Trigonal NbCoTe2 from first principles

The starting structure is a guess, made by putting other elements into another crystal's structure, and relaxing or resizing it with learned potentials.

Method
Our DFT code relaxed the cell in r2SCAN+D3(BJ), with our DFT code's soft PAW datasets, plane waves to 500 eV, Gaussian smearing of 0.02 eV. That geometry also served for the hybrid HSE06+D3(BJ) (our DFT code). A copy was also relaxed with rVV10 (our DFT code).

Computing times, on virtual CPUs of a shared AMD EPYC server
Method | k-points | One run
r2SCAN+D3(BJ) (our DFT code) | 8×8×4 | 44 s on 1 CPU
r2SCAN+D3(BJ) (VASP) | 8×8×4 | not given
rVV10 (our DFT code) | 8×8×4 | 26 s on 1 CPU
LAK (VASP) | 8×8×4 | not given
TM (VASP) | 8×8×4 | not given
HSE03 (VASP) | 5×5×2 | not given
HSE06+D3(BJ) (our DFT code) | 5×5×2 | 44 s on 1 CPU
HSE06+D3(BJ) (VASP) | 5×5×2 | not given
One run is the wall time to compute the 4-atom cell from scratch, at fixed geometry with those k-points, plus any analysis of its bands, orbitals and charges, which differs between methods.

The properties listed below are for a state with no moment on Co. Spin-orbit coupling is left out of the properties listed below, though the crystal holds Te.

Properties
Property | Method and value
Band gap (eV) | r2SCAN+D3(BJ) gives 0.56, HSE06+D3(BJ) gives 0.84, rVV10 gives 0.48
Formation energy (eV/atom) | r2SCAN+D3(BJ) gives −0.453, rVV10 gives −0.368
Volume per atom (Å³) | r2SCAN+D3(BJ) gives 23.50, rVV10 gives 24.55
Bulk modulus (GPa) | rVV10 gives 49
Harmonic-mean electron mass (m_e) | r2SCAN+D3(BJ) gives 0.840, rVV10 gives 0.817
Harmonic-mean hole mass (m_e) | r2SCAN+D3(BJ) gives 1.97, rVV10 gives 2.35

In r2SCAN+D3(BJ) the gap is indirect; the conduction edge is mainly Nb d and Co d. LDA in the program GPAW disagrees on the harmonic-mean hole mass, giving 0.95 m_e.

Experiment
A sample of this composition has been made, with a cell that fits P21/c (Li et al., 1993).

Stability
At 0 K, rVV10 finds no imaginary vibration at the zone centre.

Structure
The crystal is trigonal (P3m1). Its primitive cell in POSCAR format:
NbCoTe2
1.0
3.9825 0 0
-1.9913 3.449 0
0 0 6.8444
Co Nb Te
1 1 2
Direct
0 0 0.004
0.3333 0.6667 0.1265
0 0 0.3704
0.6667 0.3333 0.8339